Relaxed structures: LaIrGe3

In LaIrGe3, one Ge atom in 15 (5-fold site) was replaced by As, In or Sb. All runs used one cell of 25 atoms, in which the atoms and the lattice relaxed.

As substituting for Ge (5-fold site) in LaIrGe3 (I4mm), 1 in 15, relaxed in r2SCAN (our DFT code):
{"group": "I4", "cell": {"a": 9.962, "c": 10.101}, "sites": [["As", "2a", 0, 0, 0.7976], ["Ge", "4b", 0, 0.5, 0.4577], ["Ge", "8c", 0.0996, 0.2, 0.456], ["Ge", "8c", 0.1005, 0.7003, 0.2989], ["Ge", "8c", 0.1024, 0.2054, 0.9602], ["Ir", "2a", 0, 0, 0.5593], ["Ir", "8c", 0.1004, 0.7008, 0.0602], ["La", "2a", 0, 0, 0.2211], ["La", "8c", 0.0982, 0.7014, 0.7227]]}

As substituting for Ge (5-fold site) in LaIrGe3 (I4mm), 1 in 15, relaxed in PBE (our DFT code):
{"group": "I4", "cell": {"a": 10.013, "c": 10.183}, "sites": [["As", "2a", 0, 0, 0.7978], ["Ge", "4b", 0, 0.5, 0.4574], ["Ge", "8c", 0.0995, 0.2, 0.456], ["Ge", "8c", 0.1004, 0.7003, 0.2986], ["Ge", "8c", 0.1021, 0.2048, 0.9597], ["Ir", "2a", 0, 0, 0.5603], ["Ir", "8c", 0.1003, 0.7008, 0.0607], ["La", "2a", 0, 0, 0.2216], ["La", "8c", 0.0983, 0.7014, 0.7226]]}

As substituting for Ge (5-fold site) in LaIrGe3 (I4mm), 1 in 15, relaxed in rev-vdW-DF2 (CP2K):
{"group": "I4", "cell": {"a": 10.077, "c": 10.213}, "sites": [["As", "2a", 0, 0, 0.7971], ["Ge", "4b", 0, 0.5, 0.4589], ["Ge", "8c", 0.0996, 0.2001, 0.4567], ["Ge", "8c", 0.1003, 0.7, 0.2971], ["Ge", "8c", 0.1017, 0.2043, 0.9612], ["Ir", "2a", 0, 0, 0.5589], ["Ir", "8c", 0.1005, 0.7008, 0.0602], ["La", "2a", 0, 0, 0.2214], ["La", "8c", 0.098, 0.7024, 0.7221]]}

In substituting for Ge (5-fold site) in LaIrGe3 (I4mm), 1 in 15, relaxed in r2SCAN (our DFT code):
{"group": "I4", "cell": {"a": 10.004, "c": 10.143}, "sites": [["Ge", "4b", 0, 0.5, 0.4574], ["Ge", "8c", 0.0991, 0.2011, 0.4564], ["Ge", "8c", 0.1013, 0.7003, 0.2991], ["Ge", "8c", 0.1044, 0.2077, 0.9615], ["In", "2a", 0, 0, 0.8051], ["Ir", "2a", 0, 0, 0.5497], ["Ir", "8c", 0.1005, 0.697, 0.0618], ["La", "2a", 0, 0, 0.2173], ["La", "8c", 0.1017, 0.6953, 0.7207]]}

In substituting for Ge (5-fold site) in LaIrGe3 (I4mm), 1 in 15, relaxed in PBE (our DFT code):
{"group": "I4", "cell": {"a": 10.056, "c": 10.231}, "sites": [["Ge", "4b", 0, 0.5, 0.4571], ["Ge", "8c", 0.0989, 0.2014, 0.4562], ["Ge", "8c", 0.1015, 0.7003, 0.2989], ["Ge", "8c", 0.1042, 0.2072, 0.9617], ["In", "2a", 0, 0, 0.8042], ["Ir", "2a", 0, 0, 0.5497], ["Ir", "8c", 0.1004, 0.6971, 0.0623], ["La", "2a", 0, 0, 0.2177], ["La", "8c", 0.102, 0.6948, 0.7207]]}

In substituting for Ge (5-fold site) in LaIrGe3 (I4mm), 1 in 15, relaxed in rev-vdW-DF2 (CP2K):
{"group": "I4", "cell": {"a": 10.118, "c": 10.256}, "sites": [["Ge", "4b", 0, 0.5, 0.4586], ["Ge", "8c", 0.0991, 0.2015, 0.4574], ["Ge", "8c", 0.1015, 0.7, 0.2975], ["Ge", "8c", 0.1029, 0.2048, 0.9626], ["In", "2a", 0, 0, 0.8023], ["Ir", "2a", 0, 0, 0.5488], ["Ir", "8c", 0.1004, 0.6973, 0.0618], ["La", "2a", 0, 0, 0.2181], ["La", "8c", 0.1019, 0.6956, 0.7203]]}

Sb substituting for Ge (5-fold site) in LaIrGe3 (I4mm), 1 in 15, relaxed in r2SCAN (our DFT code):
{"group": "I4", "cell": {"a": 10.027, "c": 10.134}, "sites": [["Ge", "4b", 0, 0.5, 0.4575], ["Ge", "8c", 0.0981, 0.2013, 0.4549], ["Ge", "8c", 0.1018, 0.7015, 0.2983], ["Ge", "8c", 0.1052, 0.2108, 0.9634], ["Ir", "2a", 0, 0, 0.5504], ["Ir", "8c", 0.1009, 0.6987, 0.0601], ["La", "2a", 0, 0, 0.2188], ["La", "8c", 0.0997, 0.6952, 0.7229], ["Sb", "2a", 0, 0, 0.8022]]}

Sb substituting for Ge (5-fold site) in LaIrGe3 (I4mm), 1 in 15, relaxed in PBE (our DFT code):
{"group": "I4", "cell": {"a": 10.078, "c": 10.223}, "sites": [["Ge", "4b", 0, 0.5, 0.4571], ["Ge", "8c", 0.0981, 0.2014, 0.4547], ["Ge", "8c", 0.1018, 0.7014, 0.2979], ["Ge", "8c", 0.1051, 0.2105, 0.9634], ["Ir", "2a", 0, 0, 0.5508], ["Ir", "8c", 0.1009, 0.6987, 0.0606], ["La", "2a", 0, 0, 0.2195], ["La", "8c", 0.0997, 0.6953, 0.7229], ["Sb", "2a", 0, 0, 0.8017]]}

Sb substituting for Ge (5-fold site) in LaIrGe3 (I4mm), 1 in 15, relaxed in rev-vdW-DF2 (CP2K):
{"group": "I4", "cell": {"a": 10.144, "c": 10.258}, "sites": [["Ge", "4b", 0, 0.5, 0.4584], ["Ge", "8c", 0.0978, 0.2018, 0.4556], ["Ge", "8c", 0.1022, 0.7013, 0.2965], ["Ge", "8c", 0.1046, 0.2097, 0.9651], ["Ir", "2a", 0, 0, 0.5485], ["Ir", "8c", 0.101, 0.6987, 0.0602], ["La", "2a", 0, 0, 0.2193], ["La", "8c", 0.0995, 0.6955, 0.7226], ["Sb", "2a", 0, 0, 0.8001]]}
